Relaxed structures: Pt5Cu7

One point defect at a time was put into Pt5Cu7: Pt vacancy (site 2 of 3); Cu-on-Pt antisite (site 3 of 3); O interstitial. The perfect cell has 36 atoms. Its lattice was held, and the atoms relaxed.

A neutral Pt vacancy (site 2 of 3) in Pt5Cu7 (C2/m), 36-atom cell, relaxed in r2SCAN:
35
Lattice="5.2853 -4.0681 -4.4266 -5.2853 -4.0681 4.4266 -7.9716 0 -4.4191" pbc="T T T"
Pt -2.676 -4.069 -8.833
Pt -1.152 -4.045 -5.611
Cu -5.559 -5.454 -5.513
Cu -5.509 -2.663 -5.488
Pt -7.983 -5.431 -4.398
Pt -3.553 -4.022 -4.422
Pt -7.964 -2.713 -4.421
Pt 0.858 -2.713 -4.422
Cu -1.596 -2.663 -3.355
Cu -5.96 -6.759 -3.322
Cu -1.547 -5.454 -3.331
Cu -5.951 -1.373 -3.317
Pt 2.874 -4.058 -3.219
Pt -5.953 -4.045 -3.232
Cu -3.968 -2.637 -2.265
Cu -3.99 -0.031 -2.259
Cu 0.433 -6.778 -2.212
Cu -8.423 -6.705 -2.151
Cu -3.981 -5.452 -2.218
Cu -8.401 -4.1 -2.158
Cu 0.433 -4.087 -2.212
Cu -8.409 -1.384 -2.199
Cu 0.433 -1.377 -2.212
Pt -2.008 -4.058 -1.205
Cu -2.004 -6.773 -1.113
Cu -6.44 -5.441 -1.099
Pt -10.791 -4.115 -1.13
Cu -6.431 -2.691 -1.094
Cu -1.998 -1.369 -1.117
Pt -4.429 -4.069 -0.01
Pt -8.838 -2.738 0.005
Pt -4.408 -1.362 -0.018
Cu -2.421 -5.437 1.119
Pt -6.885 -4.115 1.14
Cu -2.415 -2.705 1.116

A neutral Pt vacancy (site 2 of 3) in Pt5Cu7 (C2/m), 36-atom cell, relaxed in PBEsol:
35
Lattice="5.2666 -4.0468 -4.4125 -5.2666 -4.0468 4.4125 -7.9224 0 -4.3799" pbc="T T T"
Pt -2.644 -4.046 -8.776
Pt -1.138 -4.027 -5.573
Cu -5.526 -5.424 -5.476
Cu -5.475 -2.653 -5.45
Pt -7.934 -5.402 -4.36
Pt -3.526 -4.01 -4.391
Pt -7.914 -2.698 -4.38
Pt 0.862 -2.698 -4.402
Cu -5.92 -6.725 -3.289
Cu -1.526 -5.424 -3.306
Cu -1.577 -2.653 -3.331
Cu -5.909 -1.366 -3.287
Pt -5.914 -4.027 -3.209
Pt 2.868 -4.036 -3.214
Cu 0.435 -6.743 -2.201
Cu -3.956 -5.426 -2.197
Cu 0.435 -4.062 -2.201
Cu -3.94 -2.62 -2.249
Cu -8.363 -1.38 -2.172
Cu 0.435 -1.37 -2.201
Cu -3.964 -0.029 -2.239
Cu -8.379 -6.667 -2.12
Cu -8.354 -4.076 -2.131
Pt -1.997 -4.036 -1.187
Cu -1.994 -6.74 -1.105
Cu -6.41 -5.413 -1.083
Pt -10.736 -4.093 -1.098
Cu -6.399 -2.678 -1.08
Cu -1.986 -1.358 -1.107
Pt -4.409 -4.046 -0.005
Pt -8.793 -2.721 0.022
Pt -4.385 -1.355 -0.01
Cu -2.41 -5.404 1.117
Pt -6.85 -4.093 1.141
Cu -2.402 -2.693 1.116

A neutral Cu-on-Pt antisite (site 3 of 3) in Pt5Cu7 (C2/m), 36-atom cell, relaxed in r2SCAN:
36
Lattice="5.2853 -4.0681 -4.4266 -5.2853 -4.0681 4.4266 -7.9716 0 -4.4191" pbc="T T T"
Pt -2.674 -4.068 -8.832
Cu 1.272 -4.068 -6.643
Cu -1.133 -4.068 -5.569
Cu -5.548 -5.439 -5.513
Cu -5.548 -2.697 -5.513
Pt 0.826 -5.415 -4.457
Pt 0.826 -2.721 -4.457
Pt -3.553 -6.77 -4.425
Pt -7.966 -5.429 -4.415
Pt -3.493 -4.068 -4.444
Pt -7.966 -2.707 -4.415
Pt -3.553 -1.367 -4.425
Cu -5.972 -6.784 -3.276
Cu -1.544 -5.44 -3.328
Cu -1.544 -2.696 -3.328
Cu -5.972 -1.352 -3.276
Pt -5.953 -4.068 -3.222
Pt 2.86 -4.068 -3.248
Cu -8.376 -6.774 -2.202
Cu 0.433 -6.748 -2.219
Cu -3.983 -5.456 -2.215
Cu -8.403 -4.068 -2.208
Cu 0.429 -4.068 -2.224
Cu -3.983 -2.681 -2.215
Cu -8.376 -1.362 -2.202
Cu 0.433 -1.388 -2.219
Pt -10.844 -4.068 -1.179
Pt -2.008 -4.068 -1.184
Cu -2.002 -6.763 -1.097
Cu -6.432 -5.471 -1.103
Cu -6.432 -2.665 -1.103
Cu -2.002 -1.373 -1.097
Pt -4.431 -4.068 -0.009
Cu -2.427 -5.452 1.099
Cu -2.427 -2.685 1.099
Pt -6.837 -4.068 1.184

A neutral Cu-on-Pt antisite (site 3 of 3) in Pt5Cu7 (C2/m), 36-atom cell, relaxed in PBEsol:
36
Lattice="5.2666 -4.0468 -4.4125 -5.2666 -4.0468 4.4125 -7.9224 0 -4.3799" pbc="T T T"
Pt -2.648 -4.047 -8.784
Cu 1.282 -4.047 -6.608
Cu -5.514 -5.409 -5.475
Cu -1.12 -4.047 -5.533
Cu -5.514 -2.684 -5.475
Pt -3.527 -6.734 -4.394
Pt -7.917 -5.401 -4.375
Pt 0.833 -5.387 -4.432
Pt -3.474 -4.047 -4.411
Pt -7.917 -2.693 -4.375
Pt 0.833 -2.706 -4.432
Pt -3.527 -1.36 -4.394
Cu -1.526 -5.407 -3.307
Cu -1.526 -2.686 -3.307
Cu -5.933 -6.75 -3.246
Pt -5.915 -4.047 -3.199
Pt 2.855 -4.047 -3.242
Cu -5.933 -1.344 -3.246
Cu -8.329 -6.738 -2.174
Cu 0.434 -6.71 -2.208
Cu -3.957 -5.429 -2.195
Cu -8.356 -4.047 -2.179
Cu 0.432 -4.047 -2.211
Cu -3.957 -2.665 -2.195
Cu -8.329 -1.356 -2.174
Cu 0.434 -1.384 -2.208
Pt -1.997 -4.047 -1.167
Cu -1.993 -6.729 -1.091
Cu -6.4 -5.438 -1.086
Pt -10.79 -4.047 -1.145
Cu -6.4 -2.656 -1.086
Cu -1.993 -1.365 -1.091
Pt -4.407 -4.047 0
Cu -2.411 -5.421 1.101
Cu -2.411 -2.672 1.101
Pt -6.802 -4.047 1.183

A neutral O interstitial in Pt5Cu7 (C2/m), 36-atom cell, relaxed in r2SCAN:
37
Lattice="5.2853 -4.0681 -4.4266 -5.2853 -4.0681 4.4266 -7.9716 0 -4.4191" pbc="T T T"
Pt -2.693 -4.068 -8.769
Cu 0.957 -4.068 -6.667
Cu -3.174 -2.676 -6.597
Pt -1.247 -4.068 -5.565
Cu -5.574 -5.453 -5.479
Cu -5.574 -2.683 -5.479
Pt -3.566 -6.773 -4.406
Pt 0.816 -5.432 -4.36
Pt -3.597 -4.068 -4.368
Pt 0.816 -2.704 -4.36
Pt -3.566 -1.363 -4.406
Pt -7.957 -5.404 -4.348
Pt -7.957 -2.733 -4.348
Cu -6.02 -6.739 -3.296
Cu -1.569 -5.444 -3.299
Cu -1.569 -2.692 -3.299
Cu -6.02 -1.397 -3.296
Pt -5.964 -4.068 -3.182
Pt 2.839 -4.068 -3.174
Cu 0.433 -6.763 -2.167
Cu -3.989 -5.465 -2.183
Cu -8.424 -4.068 -2.155
Cu 0.44 -4.068 -2.156
Cu -3.989 -2.672 -2.183
Cu -8.459 -1.392 -2.17
Cu 0.433 -1.373 -2.167
Pt -1.975 -4.068 -1.182
Cu -6.427 -5.491 -1.124
Pt -10.872 -4.068 -1.117
Cu -6.427 -2.645 -1.124
Cu -1.925 -6.604 -0.945
Cu -1.925 -1.532 -0.945
Pt -4.365 -4.068 -0.045
Pt -6.696 -4.068 0.999
Cu -2.441 -5.419 1.171
Cu -2.441 -2.717 1.171
O -7.826 -4.068 2.623

A neutral O interstitial in Pt5Cu7 (C2/m), 36-atom cell, relaxed in PBEsol:
37
Lattice="5.2666 -4.0468 -4.4125 -5.2666 -4.0468 4.4125 -7.9224 0 -4.3799" pbc="T T T"
Pt -2.667 -4.047 -8.72
Cu 0.965 -4.047 -6.636
Cu -3.144 -2.662 -6.555
Pt -1.229 -4.047 -5.523
Cu -5.538 -5.42 -5.442
Cu -5.538 -2.674 -5.442
Pt -3.54 -6.737 -4.373
Pt -3.54 -1.356 -4.373
Pt -7.904 -5.375 -4.31
Pt 0.823 -5.403 -4.346
Pt -3.568 -4.047 -4.338
Pt -7.904 -2.719 -4.31
Pt 0.823 -2.69 -4.346
Cu -5.983 -6.705 -3.266
Cu -1.549 -5.415 -3.272
Cu -1.549 -2.679 -3.272
Cu -5.983 -1.389 -3.266
Pt -5.921 -4.047 -3.159
Pt 2.832 -4.047 -3.172
Cu 0.431 -6.726 -2.159
Cu -3.962 -5.438 -2.162
Cu 0.439 -4.047 -2.15
Cu -3.962 -2.656 -2.162
Cu 0.431 -1.368 -2.159
Cu -8.374 -4.047 -2.126
Cu -8.411 -1.385 -2.142
Pt -1.966 -4.047 -1.16
Cu -6.396 -5.459 -1.108
Pt -10.817 -4.047 -1.082
Cu -6.396 -2.634 -1.108
Cu -1.92 -6.565 -0.936
Cu -1.92 -1.529 -0.936
Pt -4.343 -4.047 -0.029
Pt -6.67 -4.047 1.001
Cu -2.426 -5.388 1.174
Cu -2.426 -2.706 1.174
O -7.787 -4.047 2.622
